Tetragonal YLuO2H2 from first principles

YLuO2H2 was derived from LaOH (F-43m) by making a 2 + 2 superlattice of La and Y (001) planes, then replacing La by Lu.

Method
r2SCAN: meta-GGA DFT (our DFT code), gave the structure
HSE06: hybrid DFT (our DFT code), at the r2SCAN geometry
PBEsol: plane-wave DFT (our DFT code), relaxed for itself
MACE-MPA-0: machine-learned potential, relaxed for itself

Computing times, on virtual CPUs of a shared AMD EPYC server
Method | k-points | One run
r2SCAN (our DFT code) | 7×7×3 | 41 s on 1 CPU
PBEsol (our DFT code) | 7×7×3 | 23 s on 1 CPU
r2SCAN (our DFT code, second run) | 7×7×3 | 22 s on 1 CPU
MS1 (VASP) | 7×7×3 | not given
DD-RSH-CAM (our DFT code) | 4×4×2 | 1.8 min on 1 CPU
HSE06 (our DFT code) | 4×4×2 | 61 s on 1 CPU
MACE-MPA-0 | n/a | under 1 s on 1 CPU
One run is the wall time to compute the 12-atom cell from scratch, at fixed geometry with those k-points, plus any analysis of its bands, orbitals and charges, which differs between methods. One run of DD-RSH-CAM (our DFT code) leaves out the run for its permittivity. Semilocal runs correct the energies, forces and stresses of HSE06 (our DFT code) for a coarse k-mesh, and a single run's time leaves them out.

The HSE06 k-mesh is coarse, which can put its gap about 0.05 eV off.

Structure
data_YLuO2H2
_symmetry_space_group_name_H-M 'P-4m2'
_symmetry_Int_Tables_number 115
_cell_length_a 3.683
_cell_length_b 3.683
_cell_length_c 10.425
_cell_angle_alpha 90
_cell_angle_beta 90
_cell_angle_gamma 90
loop_
_atom_site_label
_atom_site_fract_x
_atom_site_fract_y
_atom_site_fract_z
H1 0.5 0.5 0
H2 0.5 0.5 0.5
H3 0 0 0.2542
O1 0 0 0
O2 0 0 0.5
O3 0.5 0.5 0.2558
Y1 0 0.5 0.1277
Lu1 0.5 0 0.3777

Y has 4 H at 2.26 to 2.27 and 4 O at 2.27 Å; Lu has 4 H at 2.24 to 2.25 and 4 O at 2.24 Å.

Properties
Band gap (eV): r2SCAN gives 3.93, HSE06 gives 4.87, PBEsol gives 3.32
Formation energy (eV/atom): r2SCAN gives −2.492, PBEsol gives −2.333, MACE-MPA-0 gives −2.444
Volume per atom (Å³): r2SCAN gives 11.78, PBEsol gives 11.57, MACE-MPA-0 gives 11.69
Mean static permittivity: r2SCAN gives 15.0, PBEsol gives 15.8
Bulk modulus (GPa): PBEsol gives 139, MACE-MPA-0 gives 138
Harmonic-mean electron mass (m_e): r2SCAN gives 0.791, HSE06 gives 0.770, PBEsol gives 0.665

In r2SCAN the gap is indirect; the valence edge is mainly O p and H s.

Stability
At 0 K, r2SCAN finds no imaginary vibration at the zone centre.